Crystal record: Cs2La2S3Te (P3m1)

Cs2La2S3Te was modelled from Cs2Y2S3Te (P3m1) by replacing Y by La.

Method
Our DFT code relaxed the cell in r2SCAN, with our DFT code's soft PAW datasets, plane waves to 500 eV, Gaussian smearing of 0.02 eV. That geometry also served for the hybrid HSE06 (our DFT code). A copy was also relaxed with PBEsol (our DFT code).

Computing times, on virtual CPUs of a shared AMD EPYC server
Method | k-points | One run
r2SCAN (our DFT code) | 7×7×2 | 46 s on 1 CPU
PBEsol (our DFT code) | 7×7×2 | 26 s on 1 CPU
TM (VASP) | 7×7×2 | not given
DSH (our DFT code) | 4×4×1 | 62 s on 1 CPU
HSE06 (our DFT code) | 4×4×1 | 51 s on 1 CPU
One run is the wall time to compute the 8-atom cell from scratch, at fixed geometry with those k-points, plus any analysis of its bands, orbitals and charges, which differs between methods. One run of DSH (our DFT code) leaves out the run for its permittivity. Semilocal runs correct the energies, forces and stresses of HSE06 (our DFT code) for a coarse k-mesh, and a single run's time leaves them out.

Spin-orbit coupling is left out of the properties listed below, though the crystal holds Te. The formation energy's elemental references include the S8 molecule. The HSE06 k-mesh is coarse, which can put its gap about 0.05 eV off.

Structure
{"space_group": "P3m1 (No. 156)", "abc_angstrom": [4.424, 4.424, 16.635], "angles": [90, 90, 120], "sites": [["S", "1a", 0, 0, 0.3272], ["S", "1b", 0.3333, 0.6667, 0.1496], ["S", "1b", 0.3333, 0.6667, 0.8483], ["La", "1c", 0.6667, 0.3333, 0.2391], ["La", "1c", 0.6667, 0.3333, 0.7615], ["Te", "1a", 0, 0, 0.6447], ["Cs", "1a", 0, 0, 0.0005], ["Cs", "1b", 0.3333, 0.6667, 0.4789]]}

Properties
Property | r2SCAN | HSE06 | PBEsol
Band gap (eV) | 1.85 | 2.18 | 1.40
Formation energy (eV/atom) | −2.074 | n/a | −1.792
Volume per atom (Å³) | 35.24 | n/a | 33.62
Mean static permittivity | 12.3 | n/a | 13.2

In r2SCAN the gap is indirect; the valence edge is mainly Te p; the conduction edge is mainly La d. The hybrid DSH in our DFT code disagrees on the band gap, giving 2.74 eV. PBEsol in the program GPAW has no result, as it didn't converge within the allowed steps. SCAN in the program GPAW has no result, as it didn't converge within the allowed steps.

Stability
At 0 K, r2SCAN finds no imaginary vibration at the zone centre.